Relaxed structures: ScICl

The Cl and I atoms of ScICl were arranged in different patterns on the sites that they share. All patterns used one cell of 12 atoms with 8 of these sites, and the atoms and the lattice relaxed.

ScICl (C2/m), relaxed in rev-vdW-DF2 (VASP):
{"group": "C2/m", "cell": {"a": 14.119, "b": 3.805, "c": 6.394, "beta": 107.78}, "sites": [["Cl", "4i", 0.1459, 0, 0.8439], ["I", "4i", 0.1031, 0.5, 0.3139], ["Sc", "4i", 0.2487, 0, 0.2576]]}

ScICl (P1), Cm order, relaxed in rev-vdW-DF2 (VASP):
12
Lattice="-1.85 -3.0683 7.5521 3.7989 6.2946 -0.9632 -3.8132 6.2949 -0.9057" pbc="T T T"
I -1.901 7.064 0.517
I 1.905 7.063 0.489
Cl 0.002 10.301 0.578
Cl 0.009 4.007 1.512
Sc -1.889 9.48 2.149
Sc 0.018 6.336 2.6
Sc -1.882 3.185 3.083
Sc 0.025 0.041 3.535
Cl 0.033 2.367 4.626
Cl -3.773 2.368 4.655
I -1.87 5.605 4.711
I -1.862 -0.69 5.645
